Relaxed structures: In3AlP4

A uniaxial stress strained In3AlP4 along [001]. Positive strain is tensile. Indices refer to the conventional cell of the ordered crystal (Cm). On the cubic axes of the simpler crystal in which Al and In aren't told apart, [001] is of the type <211>. The atoms and the rest of the lattice relaxed, so that the only stress is the imposed one.

In3AlP4 (Cm), relaxed in vdW-DF-cx (SIESTA):
{"group": "Cm", "cell": {"a": 13.665, "b": 4.119, "c": 7.138, "beta": 99.98}, "sites": [["Al", "2a", 0.4994, 0, 0.4998], ["In", "2a", 0.2479, 0, 0.7438], ["In", "2a", 0.2532, 0.5, 0.2563], ["In", "2a", 0.4997, 0.5, 0.0005], ["P", "2a", 0.1766, 0.5, 0.5582], ["P", "2a", 0.1901, 0, 0.0635], ["P", "2a", 0.4388, 0, 0.7967], ["P", "2a", 0.4444, 0.5, 0.3311]]}

In3AlP4 (Cm), -0.8% uniaxial strain along [001], relaxed in r2SCAN (VASP):
{"group": "Cm", "cell": {"a": 13.606, "b": 4.105, "c": 7.039, "beta": 100.11}, "sites": [["Al", "2a", 0.0003, 0.5, 0.4999], ["In", "2a", 0.2467, 0, 0.7442], ["In", "2a", 0.2521, 0.5, 0.2567], ["In", "2a", 0.4999, 0.5, 0], ["P", "2a", 0.0557, 0, 0.6683], ["P", "2a", 0.0615, 0.5, 0.2033], ["P", "2a", 0.3099, 0.5, 0.9359], ["P", "2a", 0.3238, 0, 0.4416]]}

In3AlP4 (Cm), -0.8% uniaxial strain along [001], relaxed in PBE (GPAW):
{"group": "Cm", "cell": {"a": 13.7, "b": 4.135, "c": 7.088, "beta": 100.1}, "sites": [["Al", "2a", 0.0004, 0.5, 0.4999], ["In", "2a", 0.2467, 0, 0.7443], ["In", "2a", 0.2522, 0.5, 0.2567], ["In", "2a", 0.4999, 0.5, 0.0001], ["P", "2a", 0.0557, 0, 0.6685], ["P", "2a", 0.0615, 0.5, 0.2031], ["P", "2a", 0.31, 0.5, 0.9359], ["P", "2a", 0.3237, 0, 0.4415]]}

In3AlP4 (Cm), -0.8% uniaxial strain along [001], relaxed in vdW-DF-cx (SIESTA):
{"group": "Cm", "cell": {"a": 13.691, "b": 4.131, "c": 7.081, "beta": 100.12}, "sites": [["Al", "2a", 0.0005, 0.5, 0.5005], ["In", "2a", 0.0001, 0, 0.9998], ["In", "2a", 0.2466, 0, 0.7441], ["In", "2a", 0.252, 0.5, 0.2568], ["P", "2a", 0.0557, 0, 0.6683], ["P", "2a", 0.0614, 0.5, 0.203], ["P", "2a", 0.3101, 0.5, 0.936], ["P", "2a", 0.3236, 0, 0.4416]]}

In3AlP4 (Cm), -1.6% uniaxial strain along [001], relaxed in r2SCAN (VASP):
{"group": "Cm", "cell": {"a": 13.63, "b": 4.118, "c": 6.983, "beta": 100.26}, "sites": [["Al", "2a", 0.0002, 0.5, 0.5002], ["In", "2a", 0.2465, 0, 0.7446], ["In", "2a", 0.252, 0.5, 0.2573], ["In", "2a", 0.4998, 0.5, 0.0004], ["P", "2a", 0.0557, 0, 0.6678], ["P", "2a", 0.0617, 0.5, 0.203], ["P", "2a", 0.3101, 0.5, 0.9354], ["P", "2a", 0.324, 0, 0.4413]]}

In3AlP4 (Cm), -1.6% uniaxial strain along [001], relaxed in PBE (GPAW):
{"group": "Cm", "cell": {"a": 13.725, "b": 4.147, "c": 7.031, "beta": 100.24}, "sites": [["Al", "2a", 0.0003, 0.5, 0.5002], ["In", "2a", 0.2465, 0, 0.7447], ["In", "2a", 0.2521, 0.5, 0.2573], ["In", "2a", 0.4997, 0.5, 0.0005], ["P", "2a", 0.0558, 0, 0.668], ["P", "2a", 0.0617, 0.5, 0.2028], ["P", "2a", 0.3101, 0.5, 0.9354], ["P", "2a", 0.3239, 0, 0.4413]]}

In3AlP4 (Cm), -1.6% uniaxial strain along [001], relaxed in vdW-DF-cx (SIESTA):
{"group": "Cm", "cell": {"a": 13.717, "b": 4.145, "c": 7.024, "beta": 100.27}, "sites": [["Al", "2a", 0.0004, 0.5, 0.5008], ["In", "2a", 0.2463, 0, 0.7445], ["In", "2a", 0.2519, 0.5, 0.2575], ["In", "2a", 0.5, 0.5, 0.0001], ["P", "2a", 0.0557, 0, 0.6677], ["P", "2a", 0.0617, 0.5, 0.2026], ["P", "2a", 0.3102, 0.5, 0.9355], ["P", "2a", 0.3239, 0, 0.4413]]}

In3AlP4 (Cm), -2.4% uniaxial strain along [001], relaxed in r2SCAN (VASP):
{"group": "Cm", "cell": {"a": 13.654, "b": 4.131, "c": 6.926, "beta": 100.41}, "sites": [["Al", "2a", 0.0002, 0.5, 0.5005], ["In", "2a", 0.2462, 0, 0.745], ["In", "2a", 0.2519, 0.5, 0.258], ["In", "2a", 0.4996, 0.5, 0.0007], ["P", "2a", 0.0558, 0, 0.6672], ["P", "2a", 0.0619, 0.5, 0.2026], ["P", "2a", 0.3102, 0.5, 0.9349], ["P", "2a", 0.3242, 0, 0.4411]]}

In3AlP4 (Cm), -2.4% uniaxial strain along [001], relaxed in PBE (GPAW):
{"group": "Cm", "cell": {"a": 13.748, "b": 4.16, "c": 6.974, "beta": 100.38}, "sites": [["Al", "2a", 0.0002, 0.5, 0.5005], ["In", "2a", 0.2462, 0, 0.745], ["In", "2a", 0.252, 0.5, 0.2579], ["In", "2a", 0.4995, 0.5, 0.0008], ["P", "2a", 0.0558, 0, 0.6674], ["P", "2a", 0.062, 0.5, 0.2025], ["P", "2a", 0.3102, 0.5, 0.9348], ["P", "2a", 0.3241, 0, 0.441]]}

In3AlP4 (Cm), -2.4% uniaxial strain along [001], relaxed in vdW-DF-cx (SIESTA):
{"group": "Cm", "cell": {"a": 13.742, "b": 4.158, "c": 6.967, "beta": 100.44}, "sites": [["Al", "2a", 0.0003, 0.5, 0.5011], ["In", "2a", 0.246, 0, 0.7449], ["In", "2a", 0.2518, 0.5, 0.2582], ["In", "2a", 0.4998, 0.5, 0.0005], ["P", "2a", 0.0558, 0, 0.6671], ["P", "2a", 0.0619, 0.5, 0.2023], ["P", "2a", 0.3103, 0.5, 0.9349], ["P", "2a", 0.3241, 0, 0.441]]}

In3AlP4 (Cm), -2.4% uniaxial strain along [001], other dimensions held, relaxed in r2SCAN (VASP):
{"group": "Cm", "cell": {"a": 13.572, "b": 4.094, "c": 6.926, "beta": 99.74}, "sites": [["Al", "2a", 0.0002, 0.5, 0.5006], ["In", "2a", 0.2461, 0, 0.7451], ["In", "2a", 0.2518, 0.5, 0.2581], ["In", "2a", 0.4996, 0.5, 0.0006], ["P", "2a", 0.0559, 0, 0.6671], ["P", "2a", 0.0619, 0.5, 0.2024], ["P", "2a", 0.3103, 0.5, 0.9351], ["P", "2a", 0.3243, 0, 0.441]]}

In3AlP4 (Cm), -2.4% uniaxial strain along [001], other dimensions held, relaxed in PBE (GPAW):
{"group": "Cm", "cell": {"a": 13.666, "b": 4.123, "c": 6.974, "beta": 99.75}, "sites": [["Al", "2a", 0.0002, 0.5, 0.5006], ["In", "2a", 0.2461, 0, 0.7451], ["In", "2a", 0.2519, 0.5, 0.258], ["In", "2a", 0.4996, 0.5, 0.0006], ["P", "2a", 0.0559, 0, 0.6674], ["P", "2a", 0.0619, 0.5, 0.2022], ["P", "2a", 0.3103, 0.5, 0.935], ["P", "2a", 0.3241, 0, 0.441]]}

In3AlP4 (Cm), -2.4% uniaxial strain along [001], other dimensions held, relaxed in vdW-DF-cx (SIESTA):
{"group": "Cm", "cell": {"a": 13.655, "b": 4.119, "c": 6.967, "beta": 99.75}, "sites": [["Al", "2a", 0.0004, 0.5, 0.5011], ["In", "2a", 0.2459, 0, 0.7451], ["In", "2a", 0.2517, 0.5, 0.2583], ["In", "2a", 0.4998, 0.5, 0.0003], ["P", "2a", 0.0559, 0, 0.667], ["P", "2a", 0.0619, 0.5, 0.202], ["P", "2a", 0.3104, 0.5, 0.9352], ["P", "2a", 0.3242, 0, 0.441]]}
